Relaxed structures from a DFT study of S on O's site in Nb2O5 (C2/c)

They can include metastable forms and reference structures, such as a clean host or a free molecule. Learned potentials proposed many of the starting structures, and made any amorphous part.

A periodic cell (Nb48O119S, charge +6), relaxed in r2SCAN:
168
Lattice="-12.7944 0 -0.0595 -3.5454 7.3394 -10.813 -3.5454 -7.3394 -10.813" pbc="T T T"
O -17.412 -0.379 -21.013
O -7.412 0.403 -20.245
O -10.222 -0.36 -19.631
O -12.8 0.339 -19.172
O -15.617 -0.273 -18.803
O -11.727 -2.062 -18.255
O -18.133 0.342 -18.341
Nb -16.313 1.226 -17.651
Nb -9.912 -1.162 -17.591
Nb -6.271 -1.206 -17.641
Nb -12.788 1.266 -17.564
O -14.567 2.018 -17.612
O -8.085 -0.478 -17.388
O -17.392 -2.142 -16.963
O -10.97 0.363 -16.975
O -17.486 2.754 -16.926
O -13.489 -0.291 -16.481
O -7.164 -2.446 -16.056
O -16.259 0.232 -16.138
O -9.9 -2.116 -16.018
O -9.93 2.736 -16.039
O -12.443 -2.802 -15.589
O -5.918 -0.249 -15.63
O -12.468 2.084 -15.581
O -6.314 4.187 -15.389
Nb -16.966 -1.313 -14.958
O -8.95 0.466 -14.964
Nb -16.818 3.753 -15.006
O -8.862 -4.452 -14.922
Nb -10.668 -3.703 -14.901
O -15.215 -2.039 -14.903
Nb -13.445 -1.241 -14.913
Nb -10.717 1.246 -14.895
S -6.814 2.702 -14.92
O -15.194 2.858 -14.904
Nb -13.399 3.716 -14.923
Nb -7.069 -3.891 -14.766
Nb -7.55 -0.732 -14.822
O -11.685 -0.35 -14.251
O -5.462 2.287 -14.257
O -11.659 4.534 -14.261
O -5.308 -2.748 -14.164
O -14.194 -4.619 -13.784
O -14.207 0.301 -13.789
O -7.785 2.871 -13.827
O -14.22 5.184 -13.788
O -7.942 -2.214 -13.623
O -17.061 -0.216 -13.496
O -17.075 -5.163 -13.42
O -10.668 -2.727 -13.368
O -17.012 4.636 -13.431
O -10.64 2.163 -13.333
O -6.889 0.066 -13.074
O -13.171 -2.081 -12.882
O -13.16 2.825 -12.86
O -6.796 -4.514 -12.836
O -6.794 5.266 -12.845
Nb -14.249 1.302 -12.268
O -16.086 1.962 -12.276
Nb -11.4 -6.092 -12.198
O -9.578 -5.348 -12.19
Nb -14.182 -3.649 -12.249
Nb -4.935 -3.604 -12.156
O -15.967 -2.884 -12.214
Nb -11.418 -1.189 -12.199
O -9.595 -0.478 -12.172
Nb -5.042 1.188 -12.219
Nb -11.386 3.707 -12.204
O -9.553 4.414 -12.234
Nb -14.192 6.159 -12.232
Nb -4.944 6.164 -12.176
Nb -7.839 -6.039 -12.049
Nb -7.782 3.864 -11.928
Nb -7.904 -1.252 -11.821
O -12.394 -4.533 -11.552
O -12.416 0.371 -11.57
O -6.052 2.744 -11.551
O -12.373 5.261 -11.561
O -6.005 -2.128 -11.455
O -14.919 -5.182 -11.093
O -14.938 -0.262 -11.144
O -8.534 2.137 -11.088
O -14.902 4.599 -11.086
O -8.565 -2.857 -10.999
O -8.508 7.029 -11.041
O -11.356 -7.062 -10.665
O -11.367 -2.167 -10.657
O -5.009 0.231 -10.692
O -4.979 5.116 -10.674
O -4.954 -4.648 -10.647
O -11.34 2.759 -10.646
O -13.877 -2.798 -10.191
O -13.881 2.065 -10.217
O -7.493 -5.284 -10.139
O -7.501 -0.358 -10.112
O -7.501 4.539 -10.126
Nb -14.874 -6.18 -9.575
Nb -14.906 -1.237 -9.617
Nb -12.051 1.2 -9.574
Nb -14.868 3.609 -9.556
Nb -5.611 -6.169 -9.482
O -10.307 -4.468 -9.469
Nb -12.1 -3.694 -9.51
O -10.281 0.458 -9.507
Nb -8.541 1.304 -9.46
O -3.865 2.853 -9.469
Nb -5.595 3.615 -9.452
O -10.266 5.349 -9.491
Nb -12.06 6.049 -9.52
Nb -8.546 -3.791 -9.36
O -3.871 -2.021 -9.444
Nb -5.642 -1.301 -9.429
Nb -8.532 6.18 -9.403
O -13.128 -5.24 -8.856
O -13.083 -0.376 -8.863
O -13.105 4.526 -8.868
O -6.683 -2.818 -8.792
O -6.69 2.098 -8.836
O -9.215 -2.153 -8.363
O -2.821 0.28 -8.377
O -9.23 2.78 -8.361
O -2.859 -4.64 -8.326
O -2.865 5.112 -8.309
O -12.082 -2.724 -7.958
O -12.069 2.139 -7.996
O -5.667 -5.192 -7.929
O -5.647 -0.27 -7.931
O -5.634 4.629 -7.932
O -14.593 -2.036 -7.573
O -8.18 0.384 -7.464
O -14.585 2.777 -7.493
O -8.195 -4.533 -7.429
Nb -2.668 -3.552 -6.913
Nb -12.696 -1.056 -6.936
Nb -6.324 -3.648 -6.781
Nb -9.114 -1.181 -6.816
O -10.955 -0.434 -6.765
Nb -2.806 1.22 -6.823
Nb -6.367 1.301 -6.786
O -4.573 1.994 -6.762
Nb -12.781 3.637 -6.829
Nb -9.225 3.752 -6.775
O -11.015 4.433 -6.819
O -4.513 -3.047 -6.671
O -7.394 -2.087 -6.155
O -13.771 0.383 -6.192
O -7.402 2.833 -6.147
O -9.946 -2.724 -5.675
O -9.924 2.167 -5.67
O -3.457 -0.354 -5.626
O -12.93 -2.135 -5.344
O -6.369 0.295 -5.253
O -12.77 2.703 -5.269
O -8.891 -0.368 -4.766
O -2.513 2.076 -4.764
O -5.315 -1.984 -4.079
Nb -7.082 -1.22 -4.096
O -11.694 0.433 -4.094
Nb -13.449 1.155 -4.112
Nb -9.901 1.189 -4.135
Nb -3.634 -1.063 -3.948
O -1.723 -0.398 -3.416
O -8.127 2.085 -3.449
O -4.286 0.387 -2.932
O -7.079 -0.275 -2.544
O -9.611 0.355 -2.063
O -12.422 -0.441 -1.398
O -2.432 0.342 -0.707

A periodic cell (Nb48O119S, charge +5, atomic moments summing to 0.7 μB), relaxed in r2SCAN:
168
Lattice="-12.7944 0 -0.0595 -3.5454 7.3394 -10.813 -3.5454 -7.3394 -10.813" pbc="T T T"
O -17.414 -0.328 -20.994
O -7.418 0.431 -20.255
O -10.238 -0.35 -19.63
O -12.803 0.343 -19.167
O -15.604 -0.244 -18.789
O -11.732 -2.055 -18.264
O -18.118 0.342 -18.319
Nb -6.299 -1.184 -17.617
Nb -9.916 -1.142 -17.599
Nb -12.801 1.247 -17.555
Nb -16.314 1.258 -17.625
O -14.566 2.037 -17.596
O -8.103 -0.437 -17.487
O -10.987 0.374 -16.968
O -17.389 -2.13 -16.943
O -17.47 2.763 -16.902
O -13.497 -0.285 -16.462
O -9.922 -2.141 -16.062
O -16.233 0.233 -16.126
O -7.187 -2.359 -16.014
O -9.885 2.713 -16.028
O -12.441 -2.792 -15.582
O -5.892 -0.237 -15.635
O -12.476 2.107 -15.572
Nb -16.942 -1.293 -14.955
O -9.032 0.338 -14.974
Nb -16.909 3.86 -15.038
O -8.843 -4.424 -14.914
Nb -10.65 -3.691 -14.906
O -15.21 -2.051 -14.88
Nb -13.441 -1.249 -14.895
Nb -10.749 1.262 -14.896
O -15.257 2.913 -14.938
Nb -13.476 3.721 -14.911
Nb -7.051 -3.838 -14.763
S -6.895 2.21 -14.829
Nb -7.493 -0.648 -14.701
O -11.665 4.548 -14.259
O -5.308 -2.708 -14.154
O -11.707 -0.34 -14.236
O -5.465 2.253 -14.248
O -14.193 -4.608 -13.759
O -14.22 0.308 -13.784
O -7.821 2.837 -13.849
O -14.21 5.212 -13.764
O -7.916 -2.179 -13.579
O -17.051 -0.206 -13.474
O -17.059 -5.119 -13.422
O -10.651 -2.696 -13.381
O -17.013 4.66 -13.413
O -10.64 2.168 -13.333
O -6.857 0.1 -12.978
O -13.167 -2.072 -12.872
O -13.164 2.84 -12.878
O -6.77 5.251 -12.868
O -6.783 -4.497 -12.843
Nb -14.225 1.308 -12.264
O -16.054 1.981 -12.25
O -9.539 4.413 -12.255
Nb -11.363 -6.056 -12.192
Nb -7.809 -6.09 -12.151
O -9.565 -5.339 -12.192
Nb -14.179 -3.64 -12.223
O -15.965 -2.863 -12.188
Nb -11.403 -1.177 -12.197
Nb -4.995 1.192 -12.175
Nb -11.382 3.748 -12.225
Nb -14.188 6.205 -12.214
Nb -4.949 6.19 -12.18
Nb -4.926 -3.597 -12.143
O -9.584 -0.467 -12.143
Nb -7.761 3.857 -11.967
Nb -7.921 -1.294 -11.752
O -12.413 0.384 -11.573
O -6.035 2.748 -11.56
O -12.376 5.285 -11.559
O -12.389 -4.511 -11.536
O -6 -2.119 -11.422
O -14.938 -0.255 -11.136
O -8.512 2.147 -11.079
O -14.9 4.645 -11.069
O -14.925 -5.136 -11.042
O -8.593 -2.859 -10.96
O -8.509 7.047 -11.034
O -11.344 -7.038 -10.659
O -11.365 -2.155 -10.658
O -11.346 2.775 -10.678
O -4.986 5.142 -10.674
O -4.943 -4.633 -10.635
O -4.976 0.237 -10.645
O -13.868 -2.775 -10.174
O -13.875 2.094 -10.216
O -7.503 4.548 -10.156
O -7.482 -5.277 -10.123
O -7.49 -0.351 -10.08
Nb -14.887 -1.21 -9.598
Nb -12.042 1.236 -9.575
Nb -14.861 3.641 -9.552
Nb -14.899 -6.131 -9.516
Nb -5.632 -6.148 -9.466
Nb -12.095 -3.674 -9.49
O -10.276 0.483 -9.514
Nb -8.528 1.312 -9.453
O -3.856 2.881 -9.47
Nb -5.594 3.634 -9.457
O -10.281 5.369 -9.502
Nb -12.071 6.099 -9.511
O -10.304 -4.462 -9.445
O -3.849 -2.014 -9.401
Nb -5.619 -1.308 -9.402
Nb -8.538 6.172 -9.424
Nb -8.527 -3.851 -9.324
O -13.077 -0.337 -8.873
O -13.104 4.56 -8.86
O -13.111 -5.213 -8.823
O -6.671 -2.818 -8.773
O -6.685 2.119 -8.837
O -2.819 0.315 -8.374
O -9.236 2.789 -8.359
O -9.186 -2.156 -8.339
O -2.864 5.117 -8.278
O -2.83 -4.646 -8.21
O -12.062 -2.676 -7.962
O -12.056 2.174 -8.002
O -5.66 -5.175 -7.918
O -5.636 -0.261 -7.91
O -5.64 4.647 -7.945
O -14.563 -2.003 -7.547
O -8.166 0.4 -7.462
O -14.568 2.812 -7.496
O -8.193 -4.532 -7.403
Nb -12.674 -1.007 -6.925
Nb -6.321 -3.63 -6.752
Nb -2.665 -3.475 -6.816
Nb -9.116 -1.17 -6.813
O -10.927 -0.372 -6.801
Nb -6.365 1.306 -6.778
Nb -2.822 1.276 -6.831
O -4.579 2.053 -6.785
Nb -12.77 3.678 -6.829
Nb -9.219 3.76 -6.777
O -11.002 4.463 -6.813
O -4.529 -2.995 -6.655
O -13.78 0.409 -6.186
O -7.38 -2.081 -6.133
O -7.408 2.838 -6.141
O -9.934 -2.685 -5.652
O -9.926 2.191 -5.651
O -3.512 -0.24 -5.637
O -12.751 -2.069 -5.337
O -12.752 2.727 -5.278
O -6.373 0.318 -5.242
O -2.511 -2.781 -4.756
O -8.878 -0.344 -4.758
O -2.501 2.142 -4.774
O -5.3 -1.949 -4.104
Nb -7.087 -1.215 -4.08
Nb -3.54 -1.197 -4.087
O -11.69 0.459 -4.086
Nb -13.445 1.187 -4.115
Nb -9.894 1.208 -4.117
O -1.717 -0.333 -3.409
O -8.12 2.106 -3.436
O -4.234 0.316 -2.913
O -7.08 -0.262 -2.533
O -9.604 0.384 -2.055
O -12.428 -0.417 -1.399
O -2.437 0.366 -0.701

A periodic cell (Nb20O49S, charge +4), relaxed in r2SCAN:
70
Lattice="6.3972 -7.3394 0.0298 -7.8231 -2.4465 5.3619 -4.9713 -7.3394 -5.4214" pbc="T T T"
Nb -0.721 -13.483 -4.055
Nb -3.64 -11.106 -4.139
O -5.346 -6.929 -4.111
Nb -3.635 -6.103 -4.01
O -1.736 -15.056 -3.38
O -1.681 -10.144 -3.424
O -4.223 -9.546 -2.989
O 2.094 -11.971 -2.791
O -0.692 -12.578 -2.463
O -7.114 -10.079 -2.539
O -0.696 -7.613 -2.509
O 3.176 -9.358 -2.065
O -3.222 -7.011 -2.055
O -3.21 -11.877 -2.046
Nb -1.446 -10.871 -1.637
Nb -4.232 -8.557 -1.454
Nb -4.239 -13.407 -1.364
O -6.028 -12.67 -1.354
Nb 2.263 -10.801 -1.369
Nb -7.767 -8.478 -1.41
O -5.999 -7.777 -1.401
O 0.354 -10.337 -1.333
Nb 2.084 -6.217 -1.262
Nb -1.436 -6.105 -1.332
O 0.337 -5.374 -1.316
O -2.421 -14.296 -0.707
O -8.839 -11.865 -0.723
O -2.424 -9.483 -0.7
O 3.94 -7.018 -0.664
O -2.653 -4.629 -0.664
O -4.986 -10.08 -0.314
O 1.422 -2.782 -0.256
O -4.952 -14.9 -0.151
O 1.375 -7.728 -0.229
O -7.81 -9.481 0.149
O -1.46 -2.248 0.139
O -7.81 -14.397 0.183
O -1.426 -7.104 0.186
O -1.043 -11.952 0.332
O -3.81 -12.514 0.631
O -10.368 -10.133 0.626
O -3.943 -7.757 0.591
O 2.436 -5.301 0.723
O -3.94 -2.797 0.666
S -5.97 -4.432 0.809
Nb -8.412 -10.981 1.283
Nb -4.903 -10.956 1.26
Nb -2.079 -8.628 1.343
O -6.786 -6.971 1.291
Nb -8.632 -6.239 1.346
O -0.422 -4.495 1.293
O -6.678 -11.753 1.371
O -0.315 -9.352 1.42
Nb 1.451 -8.561 1.424
Nb -2.217 -3.753 1.376
Nb -4.976 -6.562 1.621
O -3.131 -10.155 1.986
O -9.587 -7.731 2.017
O -3.32 -5.279 1.995
O -5.629 -9.408 2.423
O -5.905 -4.604 2.386
O 0.697 -7.047 2.51
O -8.568 -5.196 2.84
O -2.207 -7.593 2.852
O -4.652 -2.122 3.36
O -4.743 -6.97 3.511
Nb -2.787 -10.969 4.064
O -1.019 -10.231 4.06
Nb -2.812 -6.074 4.068
Nb -5.636 -3.534 4.241

A periodic cell (Nb20O49S, charge +4), relaxed in r2SCAN:
70
Lattice="6.3972 -7.3394 0.0298 -7.8231 -2.4465 5.3619 -4.9713 -7.3394 -5.4214" pbc="T T T"
Nb -0.72 -13.646 -4.272
Nb -3.509 -11.063 -4.082
Nb -3.432 -6.18 -4.13
O -5.318 -6.82 -4.024
O -1.733 -15.009 -3.363
O -1.708 -10.184 -3.387
O -4.231 -9.525 -2.938
O 2.052 -11.986 -2.726
O -7.139 -10.082 -2.553
O -0.727 -7.588 -2.493
O -0.386 -12.529 -2.349
O 3.19 -9.38 -2.077
O -3.103 -11.892 -2.04
O -3.205 -6.991 -2.048
S -5.373 -5.438 -1.742
O 0.334 -10.102 -1.358
Nb -7.844 -8.577 -1.357
Nb -4.27 -8.539 -1.414
O -6.073 -7.904 -1.373
O 0.307 -5.344 -1.361
Nb -4.194 -13.361 -1.32
O -5.962 -12.598 -1.29
Nb -1.487 -10.84 -1.317
Nb -1.516 -6.055 -1.325
Nb 1.975 -6.241 -1.241
Nb 2.141 -10.623 -1.123
O -2.436 -14.308 -0.685
O -8.836 -11.882 -0.731
O 3.995 -7 -0.654
O -2.46 -9.346 -0.65
O -2.659 -4.578 -0.624
O -4.961 -14.928 -0.222
O -4.934 -10.047 -0.245
O 1.44 -7.755 -0.171
O 1.434 -2.782 -0.228
O -1.503 -2.226 0.123
O -1.407 -11.89 0.176
O -7.831 -9.524 0.193
O -1.424 -7.015 0.216
O -7.792 -14.36 0.259
O -10.332 -10.173 0.617
O -3.979 -7.608 0.642
O -3.894 -12.554 0.664
O 2.465 -5.302 0.725
O -4.052 -2.859 0.749
O -6.666 -6.773 1.192
O -6.722 -11.77 1.336
Nb -4.959 -11.009 1.299
Nb -8.5 -6.141 1.258
Nb -8.501 -11.052 1.366
O -0.404 -9.309 1.399
Nb -2.175 -8.54 1.379
O -0.333 -4.452 1.377
Nb -2.107 -3.747 1.357
Nb 1.328 -8.568 1.541
Nb -4.9 -6.352 1.774
O -3.155 -10.102 2.021
O -9.608 -7.637 1.954
O -3.192 -5.271 2.038
O -5.678 -4.573 2.386
O -5.687 -9.479 2.488
O 0.68 -7.01 2.526
O -8.472 -5.177 2.834
O -2.195 -7.555 2.926
O -4.682 -2.091 3.372
O -4.716 -7.031 3.505
Nb -2.733 -11.025 3.975
Nb -5.651 -3.714 4.012
O -1.017 -10.235 4.115
Nb -2.722 -6.035 4.158

A periodic cell (Nb20O49S, charge +6), relaxed in r2SCAN:
70
Lattice="6.3972 -7.3394 0.0298 -7.8231 -2.4465 5.3619 -4.9713 -7.3394 -5.4214" pbc="T T T"
Nb -3.57 -11.092 -4.167
Nb -0.633 -13.502 -4.009
O -5.225 -6.742 -3.945
O -1.799 -10.196 -3.522
O -1.714 -15.048 -3.376
O -4.254 -9.44 -3.038
O -0.906 -7.619 -2.645
O -0.731 -12.491 -2.478
O -7.117 -10.043 -2.521
O -3.321 -11.817 -2.057
O 3.238 -9.352 -2.114
O 1.835 -11.816 -1.882
O -3.503 -6.66 -1.846
O -0.018 -9.882 -1.511
Nb -1.149 -6.187 -1.46
Nb -1.546 -11.037 -1.413
Nb -4.34 -8.726 -1.381
Nb -4.249 -13.333 -1.279
O -6.014 -12.608 -1.292
Nb -7.756 -8.502 -1.318
O -6.025 -7.733 -1.335
O 0.503 -5.379 -1.275
Nb 2.271 -6.257 -1.209
Nb 1.777 -9.801 -1.039
S -3.978 -5.449 -0.953
O -8.825 -11.902 -0.754
O -2.493 -14.326 -0.693
O -2.573 -9.412 -0.715
O 4.044 -6.991 -0.642
O -2.579 -4.836 -0.627
O -5.034 -14.935 -0.251
O -5.133 -10.135 -0.341
O 1.547 -7.956 -0.257
O 1.398 -2.825 -0.33
O -1.336 -7.157 0.08
O -1.56 -2.25 0.104
O -7.823 -14.395 0.179
O -1.411 -11.924 0.179
O -7.823 -9.558 0.169
O -10.354 -10.2 0.531
O -3.925 -12.552 0.648
O -3.973 -7.701 0.65
O 2.437 -5.339 0.725
O -4.126 -2.961 0.673
Nb -11.207 -8.674 1.149
Nb -8.487 -11.208 1.204
O -6.726 -6.86 1.227
Nb -4.925 -10.982 1.295
Nb -2.087 -8.611 1.267
Nb -8.515 -6.127 1.279
O -0.411 -4.426 1.331
O -0.312 -9.325 1.368
Nb -2.163 -3.701 1.396
O -6.69 -11.796 1.457
Nb -4.93 -6.389 1.648
Nb 1.37 -8.455 1.74
O -3.138 -10.146 1.959
O -9.672 -7.64 2.016
O -3.209 -5.272 2.013
O -5.688 -4.603 2.309
O -5.658 -9.485 2.498
O 0.615 -6.915 2.468
O -2.155 -7.6 2.826
O -8.477 -5.19 2.842
O -4.688 -7.019 3.426
O -4.669 -2.091 3.361
Nb -5.664 -3.79 3.944
Nb -2.719 -10.993 4.006
Nb -2.727 -6.132 4.036
O -0.99 -10.236 4.077

A periodic cell (Nb48O119S, charge +6), relaxed in r2SCAN:
168
Lattice="-12.7944 0 -0.0595 -3.5454 7.3394 -10.813 -3.5454 -7.3394 -10.813" pbc="T T T"
O -17.432 -0.378 -21.044
O -7.353 0.586 -20.14
O -10.218 -0.37 -19.664
O -12.769 0.268 -19.197
O -15.719 -0.341 -18.847
O -11.709 -2.088 -18.284
O -18.391 0.657 -18.07
Nb -16.035 1.104 -17.692
Nb -9.882 -1.249 -17.609
O -8.122 -0.461 -17.566
Nb -12.656 1.122 -17.607
O -14.439 2.02 -17.563
Nb -6.462 -1.451 -17.446
S -6.067 1.897 -17.15
O -17.348 -2.07 -16.979
O -10.913 0.354 -16.965
O -17.464 2.501 -16.891
O -7.136 -2.893 -16.453
O -13.494 -0.315 -16.49
O -16.262 0.198 -16.124
O -9.843 2.743 -16.054
O -9.907 -2.178 -16.049
O -12.434 -2.807 -15.567
O -12.378 2.084 -15.573
O -6.069 -0.401 -15.536
O -8.778 0.523 -14.999
Nb -13.473 3.611 -14.964
O -8.867 -4.457 -14.872
Nb -10.675 -3.71 -14.89
O -15.23 -2.021 -14.892
Nb -17.01 -1.302 -14.924
Nb -13.458 -1.283 -14.916
Nb -10.634 1.189 -14.905
O -15.292 2.902 -14.934
Nb -17.041 3.648 -14.883
Nb -7.094 -3.84 -14.783
Nb -7.019 0.973 -14.523
O -11.623 -0.365 -14.264
O -11.68 4.525 -14.264
O -5.27 -2.831 -14.229
O -5.29 2.071 -14.204
O -14.205 -4.622 -13.755
O -7.785 -2.171 -13.757
O -14.151 0.308 -13.811
O -7.777 2.729 -13.802
O -14.211 5.16 -13.823
O -17.05 -5.18 -13.39
O -10.646 -2.736 -13.352
O -17.067 -0.263 -13.414
O -10.587 2.14 -13.353
O -17.046 4.625 -13.371
O -13.148 -2.071 -12.891
O -13.128 2.828 -12.9
O -6.792 -4.528 -12.829
O -6.803 0.311 -12.78
O -6.788 5.266 -12.83
Nb -14.16 -3.601 -12.251
Nb -14.12 1.275 -12.267
Nb -11.323 3.683 -12.251
Nb -14.204 6.122 -12.289
Nb -11.414 -6.11 -12.198
O -9.608 -5.326 -12.168
Nb -4.907 -3.634 -12.178
O -15.958 -2.874 -12.217
Nb -11.328 -1.166 -12.212
O -9.549 -0.461 -12.202
O -15.915 2.03 -12.202
Nb -7.804 3.595 -12.181
O -9.54 4.426 -12.222
Nb -7.846 -1.391 -12.106
Nb -4.843 1.26 -12.123
Nb -4.936 6.196 -12.125
Nb -7.856 -5.955 -11.972
O -12.365 0.371 -11.566
O -12.361 5.265 -11.555
O -12.426 -4.56 -11.535
O -5.992 -2.117 -11.523
O -5.956 2.783 -11.536
O -8.607 -2.843 -11.073
O -14.909 -0.249 -11.146
O -8.499 2.119 -11.07
O -14.881 4.609 -11.104
O -8.498 7.027 -11.072
O -14.95 -5.131 -11.029
O -11.357 -2.172 -10.668
O -11.334 2.747 -10.686
O -11.365 -7.071 -10.645
O -4.97 -4.61 -10.626
O -4.942 0.235 -10.631
O -4.943 5.176 -10.621
O -13.885 -2.791 -10.2
O -7.489 -0.408 -10.157
O -13.851 2.1 -10.183
O -7.459 4.505 -10.18
O -7.523 -5.26 -10.112
Nb -14.758 -6.203 -9.608
Nb -14.895 -1.207 -9.611
Nb -14.876 3.641 -9.559
Nb -11.982 5.932 -9.636
Nb -5.603 -6.152 -9.469
O -10.369 -4.479 -9.484
Nb -12.114 -3.651 -9.526
O -3.856 -1.992 -9.459
Nb -5.679 -1.318 -9.46
O -10.278 0.458 -9.513
Nb -8.486 1.133 -9.496
Nb -12.057 1.211 -9.514
O -3.863 2.901 -9.459
Nb -5.648 3.59 -9.493
O -10.236 5.315 -9.475
Nb -8.398 6.056 -9.516
Nb -8.613 -3.703 -9.41
O -6.802 -2.814 -8.888
O -13.067 -0.352 -8.853
O -13.051 4.498 -8.876
O -6.695 2.08 -8.84
O -13.21 -5.228 -8.746
O -9.299 -2.147 -8.359
O -9.212 2.719 -8.366
O -2.812 0.268 -8.291
O -2.739 5.236 -8.327
O -12.054 -2.717 -7.967
O -5.694 -0.246 -7.986
O -12.057 2.17 -7.959
O -5.716 -5.165 -7.933
O -5.632 4.586 -7.944
O -14.548 -2.032 -7.608
O -8.262 -4.53 -7.472
O -8.199 0.358 -7.472
O -14.597 2.824 -7.502
O -3.107 -4.497 -7.308
O -4.936 -2.621 -7.009
Nb -6.525 -3.7 -6.803
Nb -9.185 -1.172 -6.792
Nb -12.711 -1.145 -6.844
Nb -6.364 1.262 -6.787
Nb -2.743 1.308 -6.785
Nb -12.723 3.716 -6.813
Nb -9.172 3.686 -6.833
O -10.975 4.444 -6.78
O -10.982 -0.414 -6.74
O -4.562 1.916 -6.715
Nb -3.194 -2.363 -6.423
O -13.801 0.348 -6.163
O -7.504 -2.114 -6.116
O -7.405 2.805 -6.138
O -9.992 -2.732 -5.661
O -3.445 -0.594 -5.657
O -9.937 2.171 -5.656
O -12.958 -2.251 -5.366
O -6.384 0.242 -5.272
O -12.822 2.72 -5.281
O -8.909 -0.358 -4.757
O -2.701 -2.981 -4.712
O -2.558 1.984 -4.71
O -5.307 -1.962 -4.08
Nb -7.134 -1.253 -4.088
O -11.71 0.429 -4.102
Nb -13.467 1.166 -4.113
Nb -9.927 1.201 -4.122
Nb -3.66 -1.079 -3.684
O -1.728 -0.376 -3.381
O -8.136 2.081 -3.429
O -4.336 0.431 -2.889
O -7.103 -0.283 -2.541
O -9.621 0.347 -2.06
O -12.413 -0.426 -1.386
O -2.431 0.374 -0.672

A periodic cell (Nb20O49S, charge +6), relaxed in r2SCAN:
70
Lattice="6.3972 -7.3394 0.0298 -7.8231 -2.4465 5.3619 -4.9713 -7.3394 -5.4214" pbc="T T T"
Nb -3.658 -11.131 -4.213
Nb -0.647 -13.388 -4.119
O -5.321 -6.924 -4.124
Nb -3.623 -6.071 -3.976
O -1.679 -10.158 -3.492
O -1.675 -15.052 -3.408
O -4.209 -9.574 -3.041
O 2.113 -11.962 -2.801
O -7.113 -10.085 -2.557
O -0.693 -12.606 -2.464
O -0.672 -7.627 -2.496
O -3.218 -11.931 -2.12
O 3.168 -9.348 -2.054
O -3.191 -7.022 -2.059
Nb -1.483 -10.875 -1.728
Nb -4.195 -8.596 -1.499
Nb -4.204 -13.465 -1.386
O -5.989 -12.685 -1.393
Nb 2.232 -10.786 -1.369
O 0.329 -10.345 -1.408
Nb -7.702 -8.498 -1.38
O -5.953 -7.793 -1.403
Nb 2.064 -6.335 -1.256
Nb -1.428 -6.098 -1.325
O 0.355 -5.404 -1.32
O -2.386 -14.299 -0.74
O -8.808 -11.851 -0.744
O -2.421 -9.485 -0.737
O 3.95 -7.026 -0.668
O -2.665 -4.651 -0.662
O -4.963 -10.099 -0.341
O 1.432 -2.788 -0.324
O -4.915 -14.922 -0.16
O 1.361 -7.822 -0.246
O -1.447 -2.248 0.149
O -7.761 -14.348 0.17
O -7.767 -9.462 0.184
O -1.348 -7.174 0.179
O -1.225 -11.739 0.41
O -3.817 -12.552 0.603
O -10.344 -10.135 0.646
O -3.895 -7.776 0.626
O -3.946 -2.817 0.645
O 2.438 -5.324 0.681
S 0.134 -11.26 0.956
Nb -4.864 -10.969 1.233
O -6.689 -6.785 1.17
O -0.437 -4.527 1.241
Nb -8.372 -10.974 1.296
O -0.2 -9.736 1.311
Nb -2.095 -8.612 1.316
Nb -8.603 -6.228 1.322
Nb -2.205 -3.741 1.343
O -6.645 -11.746 1.362
Nb 1.643 -8.493 1.485
Nb -4.903 -6.584 1.703
O -3.097 -10.157 1.964
O -9.528 -7.733 2.013
O -3.364 -5.28 1.997
O -5.968 -4.533 2.293
O -5.581 -9.345 2.362
O 0.589 -7.177 2.494
O -2.213 -7.608 2.819
O -8.583 -5.211 2.839
O -4.632 -2.132 3.341
O -4.736 -7.006 3.503
O -1.012 -10.216 4.024
Nb -2.775 -6.005 4.044
Nb -2.775 -10.989 4.057
Nb -5.637 -3.492 4.31
